Cubic V6Mn2Co4C from first principles

The starting structure is that of Mo6Co6C (Fd-3m), with Mo replaced by V, and the Co on one of its sites replaced by Mn.

Method
VASP relaxed the atoms and the lattice in PBE, with PBE PAW potentials (C, V_pv, Mn_pv, Co), a 520 eV cutoff, Gaussian smearing of 0.1 eV and 4×4×4 k-points along the computed cell's own vectors. The spins are collinear and spin–orbit coupling is left out, so no moment has an orbital part. An atom's moment is the part within a sphere round it, so the atoms' moments needn't add up to the cell's. In a test, such moments on V to Ni lay typically 0.2 to 0.4 μB from measured ordered moments. In a test, a search of spin orders like the one below ended with antiparallel spins for three in four known antiferromagnets, and with parallel ones for seven in eight ferromagnets.

Computing times, on virtual CPUs of a shared Intel Xeon server
Method | k-points | Work | Runs | Total CPU time
PBE (VASP) | 4×4×4 | 1 cell of 26 atoms, relaxed | 4 | 4 h
A total includes any relaxation, mostly from another method's geometry, and further runs for band edges, spin states, other properties or references, whose cells and meshes can differ.

The PBE formation energy is against the pure elements, each relaxed by the same method, and has no fitted corrections. In a test on known compounds, such values lay typically 0.05 eV per atom from measured enthalpies, and over 0.18 in one case of ten. It doesn't show whether the crystal is stable against other compounds.

Results
Property | Method and value
Net spin moment of the 26-atom cell | PBE gives 5.04 μB
Formation energy | PBE gives −0.174 eV/atom
Volume | PBE gives 11.58 Å³ per atom

In PBE the state given has parallel spins, and no gap or one of under 0.1 eV. Its spins started with sizes of 2.5 μB on V, 4 μB on Mn and 2.5 μB on Co. The crystal was first relaxed from a start with parallel spins, and two other patterns of signs were then tried at that geometry. The first state is the one given. The nearest other had antiparallel spins that don't cancel, with a net moment of 1.79 μB for this cell, and lay within 1 meV per atom of Mn of it, above or below. So small a difference leaves the true order open. The relaxation kept the symmetry of the atoms and their starting spins. Any distortions of under 0.02 Å were then averaged out.

Structure
The crystal is cubic (Fd-3m). Its 26-atom cell in POSCAR format:
V6Mn2Co4C
1.0
0 5.3192 5.3192
5.3192 0 5.3192
5.3192 5.3192 0
C V Mn Co
2 12 4 8
Direct
0.75 0.75 0.75
0.5 0.5 0.5
0.557 0.557 0.943
0.943 0.557 0.943
0.557 0.943 0.943
0.943 0.943 0.557
0.557 0.943 0.557
0.943 0.557 0.557
0.693 0.693 0.307
0.307 0.693 0.307
0.693 0.307 0.307
0.307 0.307 0.693
0.693 0.307 0.693
0.307 0.693 0.693
0.125 0.125 0.625
0.125 0.625 0.125
0.625 0.125 0.125
0.125 0.125 0.125
0.918 0.918 0.2459
0.918 0.2459 0.918
0.2459 0.918 0.918
0.918 0.918 0.918
0.332 0.332 0.0041
0.332 0.0041 0.332
0.0041 0.332 0.332
0.332 0.332 0.332

Spin moments in μB, in the same order of atoms:
PBE: 0.00 0.00 −0.06 −0.06 −0.06 −0.06 −0.06 −0.06 −0.06 −0.06 −0.06 −0.06 −0.06 −0.06 0.98 0.98 0.98 0.98 0.24 0.24 0.24 0.24 0.24 0.24 0.24 0.24